Monoclinic BeGePAs from first principles

The starting structure is a calculated one from the Open Quantum Materials Database.

Method
We optimised the atoms and lattice with plane-wave HSE06 in our DFT code, keeping the symmetry. For comparison we relaxed it with r2SCAN (our DFT code) and the hybrid HSEsol+SOC (our DFT code).

Computing times, on virtual CPUs of a shared AMD EPYC server
Method | k-points | One run
HSE06 (our DFT code) | 6×6×5 | 2.7 min on 4 CPUs
r2SCAN (our DFT code) | 6×6×5 | 83 s on 1 CPU
TPSS (VASP) | 6×6×5 | not given
MS-PBEl (VASP) | 6×6×5 | not given
HSEsol+SOC (our DFT code) | 3×3×3 | 4.5 min on 2 CPUs
One run is the wall time to compute the 8-atom cell from scratch, at fixed geometry with those k-points, plus any analysis of its bands, orbitals and charges, which differs between methods. Semilocal runs correct the energies, forces and stresses of HSEsol+SOC (our DFT code) for a coarse k-mesh, and a single run's time leaves them out.

The formation energy's elemental references include orthorhombic P. HSEsol is HSE06's screened hybrid on PBEsol in place of PBE.

Structure
The crystal is monoclinic (Cc). Its primitive cell in POSCAR format:
BeGePAs
1.0
3.7371 -3.7372 -0.0001
3.7371 3.7372 -0.0001
-3.732 0 5.2987
Be P Ge As
2 2 2 2
Direct
0.8667 0.1339 0
0.1339 0.8667 0.5
0.7833 0.5077 0.2499
0.5077 0.7833 0.7499
0.6335 0.3941 0.5
0.3941 0.6335 0
0.0077 0.2282 0.7501
0.2282 0.0077 0.2501

Be has 2 As at 2.25 and 2 P at 2.17 Å; Ge has 2 As at 2.42 and 2 P at 2.33 to 2.34 Å.

Properties
Property | Method and value
Band gap (eV) | HSE06 gives 1.37, r2SCAN gives 0.97, HSEsol+SOC gives 1.24
Formation energy (eV/atom) | HSE06 gives −0.300, r2SCAN gives −0.293
Volume per atom (Å³) | HSE06 gives 18.50, r2SCAN gives 18.58, HSEsol+SOC gives 18.14
Bulk modulus (GPa) | HSEsol+SOC gives 89
Harmonic-mean electron mass (m_e) | r2SCAN gives 0.329, HSEsol+SOC gives 0.324
Harmonic-mean hole mass (m_e) | r2SCAN gives 0.23, HSEsol+SOC gives 0.22

In HSE06 the gap is indirect. LDA in the program GPAW disagrees on the band gap, giving 0.54 eV. PBEsol in our DFT code disagrees on the band gap, giving 0.58 eV.

Stability
At 0 K, HSE06 finds no imaginary vibration at the zone centre.